Relaxed structures: Ag2SbTe2Se

Films of Ag2SbTe2Se were cut with (010), (100) or (110) faces. Each has the bulk's composition, and bare surfaces. Indices refer to the conventional cell of the ordered crystal (Cmc21). The in-plane lattice was held at the bulk's, and all atoms relaxed.

Ag2SbTe2Se (Cmc21), relaxed in r2SCAN:
{"group": "Cmc2_1", "cell": {"a": 12.567, "b": 7.268, "c": 8.089}, "sites": [["Ag", "8b", 0.1649, 0.2248, 0.5045], ["Sb", "4a", 0, 0.2596, 0.9792], ["Se", "4a", 0, 0.4161, 0.6013], ["Te", "8b", 0.1675, 0.1151, 0.1766]]}

Ag2SbTe2Se (Cmc21), relaxed in PBEsol:
{"group": "Cmc2_1", "cell": {"a": 12.251, "b": 7.206, "c": 7.813}, "sites": [["Ag", "8b", 0.1617, 0.2357, 0.5058], ["Sb", "4a", 0, 0.2455, 0.9648], ["Se", "4a", 0, 0.4323, 0.6085], ["Te", "8b", 0.1682, 0.104, 0.1789]]}

The (010) surface of Ag2SbTe2Se (Cmc21), 10.8 Å film, relaxed in r2SCAN:
36
Lattice="8.0901 0 0 0 12.5686 0 0 0 22.8333" pbc="T T F"
Se 6.773 6.284 7.009
Te 3.032 4.166 7.393
Te 3.032 8.403 7.393
Te 7.298 1.435 7.825
Te 7.298 11.134 7.825
Ag 0.393 4.71 8.316
Ag 0.393 7.859 8.316
Sb 4.647 6.284 8.512
Ag 4.71 2.26 8.602
Ag 4.71 10.309 8.602
Se 3.278 0 8.786
Sb 0.333 0 9.988
Ag 2.564 3.675 10.05
Ag 2.564 8.894 10.05
Te 6.494 3.952 10.42
Te 6.494 8.617 10.42
Se 2.396 6.284 11.105
Sb 3.757 0 11.298
Sb 7.802 6.284 11.536
Se 6.443 0 11.726
Te 2.448 2.333 12.414
Te 2.448 10.235 12.414
Ag 6.61 2.609 12.782
Sb 4.378 6.284 12.846
Ag 6.61 9.96 12.782
Se 7.323 6.284 14.048
Ag 0.666 4.024 14.232
Ag 0.666 8.544 14.232
Sb 0.603 0 14.32
Ag 4.438 1.575 14.517
Ag 4.438 10.993 14.517
Te 3.254 4.85 15.009
Te 3.254 7.719 15.009
Te 7.077 2.118 15.439
Te 7.077 10.451 15.439
Se 2.728 0 15.823

The (010) surface of Ag2SbTe2Se (Cmc21), 10.8 Å film, relaxed in PBEsol:
36
Lattice="7.8129 0 0 0 12.2505 0 0 0 22.8333" pbc="T T F"
Se 6.605 6.125 7.032
Te 2.906 4.003 7.428
Te 2.906 8.248 7.428
Te 7.103 1.482 8.048
Te 7.103 10.769 8.048
Ag 0.302 4.463 8.349
Ag 0.302 7.787 8.349
Se 3.049 0 8.545
Sb 4.483 6.125 8.562
Ag 4.533 2.17 8.744
Ag 4.533 10.081 8.744
Sb 0.517 0 10.147
Ag 2.411 3.55 10.071
Ag 2.411 8.7 10.071
Te 6.213 3.917 10.446
Te 6.213 8.334 10.446
Se 2.426 6.125 10.904
Sb 3.769 0 11.067
Sb 7.676 6.125 11.769
Se 6.333 0 11.926
Te 2.304 2.209 12.387
Te 2.304 10.042 12.387
Sb 4.42 6.125 12.686
Ag 6.315 2.574 12.762
Ag 6.315 9.677 12.762
Ag 0.623 3.957 14.088
Ag 0.623 8.294 14.088
Sb 0.575 0 14.271
Se 6.952 6.125 14.291
Ag 4.207 1.661 14.484
Ag 4.207 10.589 14.484
Te 3.193 4.644 14.786
Te 3.193 7.606 14.786
Te 6.81 2.122 15.404
Te 6.81 10.128 15.404
Se 2.696 0 15.801

The (110) surface of Ag2SbTe2Se (Cmc21), 12.4 Å film, relaxed in r2SCAN:
24
Lattice="7.2595 0.0002 0 -0.0002 8.0901 0 0 0 24.5811" pbc="T T F"
Te 2.36 2.689 6.758
Se 4.718 6.441 6.795
Ag 3.006 0.165 7.54
Sb 3.981 4.428 8.188
Ag 5.644 8.037 8.785
Te 0.942 6.841 8.9
Te 6.083 2.731 8.995
Ag 1.243 4.057 9.017
Ag 4.737 4.229 11.087
Sb 2.108 8.06 11.164
Te 4.725 7.014 11.258
Se 2.307 2.974 11.362
Se 1.015 7.005 13.217
Te 5.855 2.958 13.321
Sb 1.209 4.009 13.422
Ag 5.848 0.174 13.5
Te 4.496 6.758 15.585
Ag 2.076 8.084 15.564
Te 2.38 2.778 15.677
Ag 4.936 3.974 15.797
Sb 6.598 0.365 16.393
Ag 0.317 4.189 17.039
Se 5.863 2.377 17.787
Te 0.959 6.715 17.822

The (110) surface of Ag2SbTe2Se (Cmc21), 12.4 Å film, relaxed in PBEsol:
24
Lattice="7.1064 0.0002 0 -0.0002 7.8129 0 0 0 24.5811" pbc="T T F"
Se 4.602 6.268 6.732
Te 2.176 2.612 6.763
Ag 2.878 0.154 7.499
Sb 3.825 4.312 8.222
Ag 5.479 7.717 8.726
Te 0.882 6.588 8.851
Te 5.89 2.579 9.08
Ag 1.155 3.869 9.061
Sb 2.108 0.054 11.076
Ag 4.611 4.05 11.118
Te 4.706 6.762 11.218
Se 2.203 2.944 11.371
Se 1.048 6.837 13.205
Te 5.652 2.844 13.362
Ag 5.751 0.131 13.472
Sb 1.141 3.95 13.511
Te 4.466 6.462 15.5
Ag 2.094 7.751 15.52
Te 2.37 2.657 15.726
Ag 4.879 3.787 15.856
Sb 6.531 0.381 16.36
Ag 0.375 4.034 17.08
Se 5.755 2.338 17.849
Te 1.074 6.492 17.816
